Relaxed structures: Al2PAs

One point defect at a time was put into Al2PAs: P vacancy; As vacancy; As interstitial. The perfect cell has 36 atoms. Its lattice was held, and the atoms relaxed.

A neutral P vacancy in Al2PAs (P3m1), 36-atom cell, spin-polarized, relaxed in PBEsol (GPAW):
{"group": "R3m", "cell": {"a": 11.81, "c": 19.403}, "sites": [["Al", "3a", 0, 0, 0.2541], ["Al", "3a", 0, 0, 0.5559], ["Al", "3a", 0, 0, 0.8926], ["Al", "9b", 0.2159, 0.108, 0.3786], ["Al", "9b", 0.2191, 0.1095, 0.0578], ["Al", "9b", 0.2213, 0.1107, 0.719], ["Al", "18c", 0.0003, 0.3321, 0.5568], ["As", "9b", 0.2125, 0.1062, 0.1871], ["As", "9b", 0.2201, 0.1101, 0.5077], ["As", "9b", 0.2207, 0.1104, 0.846], ["P", "3a", 0, 0, 0.0155], ["P", "3a", 0, 0, 0.6788], ["P", "18c", 0.0007, 0.3351, 0.347]]}

A neutral As vacancy in Al2PAs (P3m1), 36-atom cell, spin-polarized, relaxed in PBEsol (GPAW):
{"group": "R3m", "cell": {"a": 11.81, "c": 19.403}, "sites": [["Al", "3a", 0, 0, 0.2507], ["Al", "3a", 0, 0, 0.614], ["Al", "3a", 0, 0, 0.942], ["Al", "9b", 0.0913, 0.1826, 0.4471], ["Al", "9b", 0.1072, 0.5536, 0.7782], ["Al", "9b", 0.1094, 0.5547, 0.4478], ["Al", "18c", 0.0024, 0.3341, 0.6103], ["As", "3a", 0, 0, 0.0702], ["As", "3a", 0, 0, 0.7397], ["As", "18c", 0.0044, 0.3268, 0.4041], ["P", "9b", 0.1065, 0.5533, 0.9028], ["P", "9b", 0.1093, 0.2185, 0.5704], ["P", "9b", 0.1107, 0.5554, 0.5706]]}

A neutral As interstitial in Al2PAs (P3m1), 36-atom cell, relaxed in PBEsol (GPAW):
37
Lattice="6.4675 -5.9052 3.4094 6.4675 5.9052 3.4094 -6.4675 0 6.8187" pbc="T T T"
As -0.721 0.073 2.255
Al 3.233 0.056 2.286
Al 6.594 -3.874 4.5
Al 0.095 0.062 4.539
P 2.482 3.969 4.533
Al 6.597 4.003 4.534
P 2.44 -3.89 4.584
P 2.472 0.035 4.558
Al 6.534 0.043 4.554
As -0.789 -1.898 5.664
Al 3.236 -1.926 5.692
As 5.688 -1.937 5.678
Al 9.673 -1.868 5.747
Al 3.228 2.008 5.691
As 5.693 2.037 5.67
Al 9.665 1.986 5.736
As -0.709 2.05 5.683
As -4.463 0.249 5.935
P 2.091 5.007 7.303
P 2.425 -1.974 7.942
Al 6.587 -1.881 7.948
Al 6.527 2.023 7.949
P -3.964 -1.959 7.992
Al 0.046 -1.951 7.953
P 2.466 1.888 7.967
Al 0.105 2.01 7.967
P -3.977 2.113 8.109
Al 9.777 0.038 8.969
As 5.599 0.056 9.023
As -0.818 -3.923 9.066
As -0.777 0.032 9.087
Al 3.161 -0.042 9.095
Al 3.241 3.819 9.109
As -0.84 3.911 9.134
Al 3.351 -3.677 9.294
Al 6.378 -0.071 11.311
P 2.447 0.045 11.379
